Relaxed structures: MnTe

In MnTe, every Te atom was replaced by S or Se. Each began in the structure of MnTe, and the atoms and the lattice relaxed within its symmetry.

MnTe (P63/mmc), spin-polarized, relaxed in revTPSS (VASP):
{"group": "P6_3/mmc", "cell": {"a": 4.053, "c": 6.432}, "sites": [["Mn", "2a", 0, 0, 0], ["Te", "2c", "1/3", "2/3", 0.25]]}

MnS (P63/mmc), spin-polarized, relaxed in PBEsol (GPAW):
{"group": "P6_3/mmc", "cell": {"a": 3.303, "c": 5.678}, "sites": [["Mn", "2a", 0, 0, 0], ["S", "2c", "1/3", "2/3", 0.25]]}

MnSe (P63/mmc), spin-polarized, relaxed in revTPSS (VASP):
{"group": "P6_3/mmc", "cell": {"a": 3.754, "c": 6.172}, "sites": [["Mn", "2a", 0, 0, 0], ["Se", "2c", "1/3", "2/3", 0.25]]}

MnSe (P63/mmc), held on the lattice of MnTe, spin-polarized, relaxed in PBEsol (GPAW):
{"group": "P6_3/mmc", "cell": {"a": 3.971, "c": 6.189}, "sites": [["Mn", "2a", 0, 0, 0], ["Se", "2c", "1/3", "2/3", 0.25]]}
